Crystal record: Cs2HF (R-3m)

The starting structure is that of CsF (Fm-3m), with half of the F replaced by H in one ordered arrangement.

Quantum ESPRESSO relaxed the cell in PBE, with GBRV 1.5 ultrasoft PBE pseudopotentials, cutoffs of 45 Ry for the orbitals and 360 Ry for the density, and Gaussian smearing of 0.02 eV. That geometry also served for the hybrid HSE06@PBE (GPAW). A copy was also relaxed with the machine-learned potential PET-MAD-S 1.6.

Computing times, on virtual CPUs of a shared server
Method | k-points | One run
PBE (Quantum ESPRESSO) | 7×7×7 | 2 min on 1 CPU
HSE06@PBE (GPAW) | 4×4×4 | not given
PET-MAD-S 1.6 | n/a | under 1 s on 1 CPU
One run is the wall time to compute the 4-atom cell from scratch, at fixed geometry with those k-points, plus any analysis of its bands, orbitals and charges, which differs between methods.

data_Cs2HF
_symmetry_space_group_name_H-M 'R-3m'
_symmetry_Int_Tables_number 166
_cell_length_a 4.413
_cell_length_b 4.413
_cell_length_c 21.723
_cell_angle_alpha 90
_cell_angle_beta 90
_cell_angle_gamma 120
loop_
_atom_site_label
_atom_site_fract_x
_atom_site_fract_y
_atom_site_fract_z
H1 0 0 0
F1 0 0 0.5
Cs1 0 0 0.2463

Cs has 3 F at 3.08 and 3 H at 3.17 Å.

Property | Method and value
Band gap (eV) | PBE gives 3.21, HSE06@PBE gives 4.21
Formation energy (eV/atom) | PBE gives −1.408, PET-MAD-S 1.6 gives −1.558
Volume per atom (Å³) | PBE gives 30.53, PET-MAD-S 1.6 gives 29.28
Bulk modulus (GPa) | PET-MAD-S 1.6 gives 15
Harmonic-mean electron mass (m_e) | PBE gives 0.549
Shear modulus (GPa) | PET-MAD-S 1.6 gives 9
Debye temperature from elasticity (K) | PET-MAD-S 1.6 gives 158
Highest TO phonon at Γ (cm⁻¹) | PBE gives 592, PET-MAD-S 1.6 gives 624

In PBE the gap is indirect. Local-orbital PBE in the program CP2K disagrees on the harmonic-mean electron mass, giving 0.908 m_e.

At 0 K, PBE finds no imaginary vibration at the zone centre.